Relaxed structures: Hg3Bi2S2Cl8

In Hg3Bi2S2Cl8, every Hg atom was replaced by Mg, Zn or Cd. Each began in the structure of Hg3Bi2S2Cl8, and the atoms and the lattice relaxed within its symmetry.

Mg3Bi2S2Cl8 (C2/m), unstable to distortion according to a learned potential, relaxed in rev-vdW-DF2 (Quantum ESPRESSO):
{"group": "C2/m", "cell": {"a": 12.647, "b": 7.547, "c": 8.876, "beta": 119.14}, "sites": [["Bi", "4i", 0.1278, 0, 0.4237], ["Cl", "4h", 0, 0.2362, 0.5], ["Cl", "4i", 0.0763, 0, 0.8751], ["Cl", "8j", 0.1819, 0.2743, 0.2614], ["Mg", "2b", 0, 0.5, 0], ["Mg", "4e", 0.25, 0.25, 0], ["S", "4i", 0.1208, 0.5, 0.8651]]}

Mg3Bi2S2Cl8 (C2/m), unstable to distortion according to a learned potential, relaxed in r2SCAN+D4 (VASP):
{"group": "C2/m", "cell": {"a": 12.558, "b": 7.522, "c": 8.835, "beta": 118.76}, "sites": [["Bi", "4i", 0.1264, 0, 0.4202], ["Cl", "4h", 0, 0.2344, 0.5], ["Cl", "4i", 0.0763, 0, 0.8734], ["Cl", "8j", 0.1806, 0.2738, 0.2598], ["Mg", "2b", 0, 0.5, 0], ["Mg", "4e", 0.25, 0.25, 0], ["S", "4i", 0.1222, 0.5, 0.8672]]}

Zn3Bi2S2Cl8 (C2/m), unstable to distortion according to a learned potential, relaxed in rev-vdW-DF2 (Quantum ESPRESSO):
{"group": "C2/m", "cell": {"a": 12.427, "b": 7.228, "c": 9.038, "beta": 117.67}, "sites": [["Bi", "4i", 0.131, 0, 0.4323], ["Cl", "4h", 0, 0.2567, 0.5], ["Cl", "4i", 0.0695, 0, 0.8631], ["Cl", "8j", 0.1893, 0.2695, 0.2702], ["S", "4i", 0.1252, 0.5, 0.8845], ["Zn", "2b", 0, 0.5, 0], ["Zn", "4e", 0.25, 0.25, 0]]}

Zn3Bi2S2Cl8 (C2/m), unstable to distortion according to a learned potential, relaxed in r2SCAN+D4 (VASP):
{"group": "C2/m", "cell": {"a": 12.384, "b": 7.207, "c": 9.005, "beta": 117.65}, "sites": [["Bi", "4i", 0.13, 0, 0.43], ["Cl", "4h", 0, 0.2541, 0.5], ["Cl", "4i", 0.0702, 0, 0.862], ["Cl", "8j", 0.1883, 0.2686, 0.2692], ["S", "4i", 0.1261, 0.5, 0.8872], ["Zn", "2b", 0, 0.5, 0], ["Zn", "4e", 0.25, 0.25, 0]]}

Cd3Bi2S2Cl8 (C2/m), relaxed in rev-vdW-DF2 (Quantum ESPRESSO) (doubtful: two programs disagree under rev-vdW-DF2):
{"group": "C2/m", "cell": {"a": 13.016, "b": 7.578, "c": 9.161, "beta": 118.81}, "sites": [["Bi", "4i", 0.1295, 0, 0.4308], ["Cd", "2b", 0, 0.5, 0], ["Cd", "4e", 0.25, 0.25, 0], ["Cl", "4h", 0, 0.2355, 0.5], ["Cl", "4i", 0.0591, 0, 0.8651], ["Cl", "8j", 0.1898, 0.27, 0.2809], ["S", "4i", 0.1188, 0.5, 0.8615]]}

Cd3Bi2S2Cl8 (C2/m), relaxed in r2SCAN+D4 (VASP):
{"group": "C2/m", "cell": {"a": 12.959, "b": 7.576, "c": 9.097, "beta": 118.83}, "sites": [["Bi", "4i", 0.1286, 0, 0.4284], ["Cd", "2b", 0, 0.5, 0], ["Cd", "4e", 0.25, 0.25, 0], ["Cl", "4h", 0, 0.2321, 0.5], ["Cl", "4i", 0.06, 0, 0.8652], ["Cl", "8j", 0.1882, 0.2695, 0.2792], ["S", "4i", 0.1196, 0.5, 0.8629]]}
